Relaxed structures: ScHI2

Shear strain was applied to ScHI2 between [1-100] and [0001]. The strain is the decrease of the right angle between them, in hundredths of a radian. Indices refer to the conventional cell of the ordered crystal (R3m). Only the atoms relaxed in the strained cells.

ScHI2 (R3m), relaxed in HSE06+D3 (VASP):
{"group": "R3m", "cell": {"a": 3.789, "c": 23.203}, "sites": [["H", "3a", 0, 0, 0.6667], ["I", "3a", 0, 0, 0.247], ["I", "3a", 0, 0, 0.4197], ["Sc", "3a", 0, 0, 0]]}

ScHI2 (R3m), relaxed in LDA (our DFT code):
{"group": "R3m", "cell": {"a": 3.717, "c": 22.043}, "sites": [["H", "3a", 0, 0, 0.6667], ["I", "3a", 0, 0, 0.2439], ["I", "3a", 0, 0, 0.4227], ["Sc", "3a", 0, 0, 0.9999]]}

ScHI2 (R3m), +1.5% shear strain between [1-100] and [0001], relaxed in HSE06+D3 (VASP):
{"group": "Cm", "cell": {"a": 6.563, "b": 3.789, "c": 8.008, "beta": 104.99}, "sites": [["H", "2a", 0.1667, 0.5, 0], ["I", "2a", 0.2513, 0, 0.741], ["I", "2a", 0.4153, 0, 0.259], ["Sc", "2a", 0, 0, 0.9999]]}

ScHI2 (R3m), +1.5% shear strain between [1-100] and [0001], relaxed in rVV10 (VASP):
{"group": "Cm", "cell": {"a": 6.653, "b": 3.841, "c": 7.875, "beta": 105.5}, "sites": [["H", "2a", 0.1667, 0.5, 0.0001], ["I", "2a", 0.2475, 0, 0.7304], ["I", "2a", 0.4192, 0, 0.2696], ["Sc", "2a", 0.5, 0.5, 0.9999]]}

ScHI2 (R3m), +1.5% shear strain between [1-100] and [0001], relaxed in r2SCAN+D3(BJ) (our DFT code):
{"group": "Cm", "cell": {"a": 6.582, "b": 3.8, "c": 7.861, "beta": 105.35}, "sites": [["H", "2a", 0.1667, 0.5, 0], ["I", "2a", 0.249, 0, 0.7349], ["I", "2a", 0.4176, 0, 0.2651], ["Sc", "2a", 0, 0, 0.9999]]}

ScHI2 (R3m), +1.5% shear strain between [1-100] and [0001], relaxed in LDA (our DFT code):
{"group": "Cm", "cell": {"a": 6.438, "b": 3.717, "c": 7.624, "beta": 105.49}, "sites": [["H", "2a", 0.1667, 0.5, 0.0001], ["I", "2a", 0.2481, 0, 0.7318], ["I", "2a", 0.4186, 0, 0.2681], ["Sc", "2a", 0.5, 0.5, 0.9998]]}

ScHI2 (R3m), +3% shear strain between [1-100] and [0001], relaxed in HSE06+D3 (VASP):
{"group": "Cm", "cell": {"a": 6.564, "b": 3.789, "c": 7.977, "beta": 104.19}, "sites": [["H", "2a", 0.1666, 0.5, 0], ["I", "2a", 0.2557, 0, 0.741], ["I", "2a", 0.411, 0, 0.259], ["Sc", "2a", 0, 0, 0.9999]]}

ScHI2 (R3m), +3% shear strain between [1-100] and [0001], relaxed in rVV10 (VASP):
{"group": "Cm", "cell": {"a": 6.653, "b": 3.841, "c": 7.843, "beta": 104.7}, "sites": [["H", "2a", 0.1667, 0.5, 0.0001], ["I", "2a", 0.2514, 0, 0.7304], ["I", "2a", 0.4152, 0, 0.2696], ["Sc", "2a", 0, 0, 0.9999]]}

ScHI2 (R3m), +3% shear strain between [1-100] and [0001], relaxed in r2SCAN+D3(BJ) (our DFT code):
{"group": "Cm", "cell": {"a": 6.582, "b": 3.8, "c": 7.829, "beta": 104.55}, "sites": [["H", "2a", 0.1667, 0.5, 0], ["I", "2a", 0.253, 0, 0.7349], ["I", "2a", 0.4136, 0, 0.2651], ["Sc", "2a", 0, 0, 0.9999]]}

ScHI2 (R3m), +3% shear strain between [1-100] and [0001], relaxed in LDA (our DFT code):
{"group": "Cm", "cell": {"a": 6.438, "b": 3.717, "c": 7.594, "beta": 104.69}, "sites": [["H", "2a", 0.1667, 0.5, 0.0001], ["I", "2a", 0.2521, 0, 0.7319], ["I", "2a", 0.4145, 0, 0.2681], ["Sc", "2a", 0.5, 0.5, 0.9998]]}

ScHI2 (R3m), +4.5% shear strain between [1-100] and [0001], relaxed in HSE06+D3 (VASP):
{"group": "Cm", "cell": {"a": 6.565, "b": 3.789, "c": 7.946, "beta": 103.39}, "sites": [["H", "2a", 0.1666, 0.5, 0], ["I", "2a", 0.2599, 0, 0.741], ["I", "2a", 0.4067, 0, 0.259], ["Sc", "2a", 0.0001, 0, 0.9999]]}

ScHI2 (R3m), +4.5% shear strain between [1-100] and [0001], relaxed in rVV10 (VASP):
{"group": "Cm", "cell": {"a": 6.654, "b": 3.841, "c": 7.812, "beta": 103.9}, "sites": [["H", "2a", 0.1666, 0.5, 0.0001], ["I", "2a", 0.2553, 0, 0.7305], ["I", "2a", 0.4112, 0, 0.2695], ["Sc", "2a", 0.0001, 0, 0.9999]]}

ScHI2 (R3m), +4.5% shear strain between [1-100] and [0001], relaxed in r2SCAN+D3(BJ) (our DFT code):
{"group": "Cm", "cell": {"a": 6.583, "b": 3.8, "c": 7.799, "beta": 103.75}, "sites": [["H", "2a", 0.1666, 0.5, 0], ["I", "2a", 0.257, 0, 0.7349], ["I", "2a", 0.4096, 0, 0.2651], ["Sc", "2a", 0.0001, 0, 0.9999]]}

ScHI2 (R3m), +4.5% shear strain between [1-100] and [0001], relaxed in LDA (our DFT code):
{"group": "Cm", "cell": {"a": 6.439, "b": 3.717, "c": 7.564, "beta": 103.89}, "sites": [["H", "2a", 0.1667, 0.5, 0.0001], ["I", "2a", 0.2561, 0, 0.7319], ["I", "2a", 0.4105, 0, 0.268], ["Sc", "2a", 0, 0, 0.9998]]}
